Crystal record: Zr2Ni12P7 (P-6)

The starting structure is Materials Project mp-18648.

VASP relaxed the atoms and the lattice in PBE, with PBE PAW potentials (P, Ni_pv, Zr_sv), a 520 eV cutoff, Gaussian smearing of 0.1 eV and 4×4×8 k-points along the computed cell's own vectors. The spins are collinear and spin–orbit coupling is left out, so no moment has an orbital part. An atom's moment is the part within a sphere round it, so the atoms' moments needn't add up to the cell's.

Computing times, on virtual CPUs of a shared server
Method | k-points | Work | Runs | Total CPU time
PBE (VASP) | 4×4×8 | 1 cell of 21 atoms, relaxed | 4 | 5.9 h
A total includes any relaxation, mostly from another method's geometry, and further runs for band edges, spin states, other properties or references, whose cells and meshes can differ.

The PBE formation energy is against the pure elements, each relaxed by the same method, and has no fitted corrections. In a test on known compounds, such values lay typically 0.05 eV per atom from measured enthalpies, and over 0.18 in one case of ten. It doesn't show whether the crystal is stable against other compounds.

Net spin moment of the 21-atom cell: PBE gives 0.00 μB
Formation energy: PBE gives −0.751 eV/atom
Volume: PBE gives 11.95 Å³ per atom

In PBE the state given has no atom with a moment of 0.1 μB or more, and no gap or one of under 0.1 eV. Its spins started with sizes of 1.5 μB on Ni. The crystal was first relaxed from a start with parallel spins, and two other patterns of signs were then tried at that geometry. Both ended with much the same moments as the first. An order that wasn't tried may lie lower. The relaxation kept the symmetry of the atoms and their starting spins. Any distortions of under 0.02 Å were then averaged out.

The crystal is hexagonal, P-6 (No. 174), with a = 8.988 Å, c = 3.588 Å. These and the sites are of the conventional cell, and the computed one has 21 atoms.

Element | Site | Position | Spin moment in PBE (μB)
P | 1c | 1/3, 2/3, 0 | 0.00
P | 3j | 0.0401, 0.2539, 0 | 0.00
P | 3k | 0.6243, 0.0777, 1/2 | 0.00
Ni | 3j | 0.2725, 0.2329, 0 | 0.00
Ni | 3k | 0.2421, 0.4469, 1/2 | 0.00
Ni | 3j | 0.0565, 0.5090, 0 | 0.00
Ni | 3k | 0.3802, 0.1013, 1/2 | 0.00
Zr | 1e | 2/3, 1/3, 0 | 0.00
Zr | 1b | 0, 0, 1/2 | 0.00

The measured lattice constant a is 8.994 Å (Guérin et al., 1984), while PBE gives 8.988 Å. The measured lattice constant c is 3.575 Å (Guérin et al., 1984), while PBE gives 3.588 Å.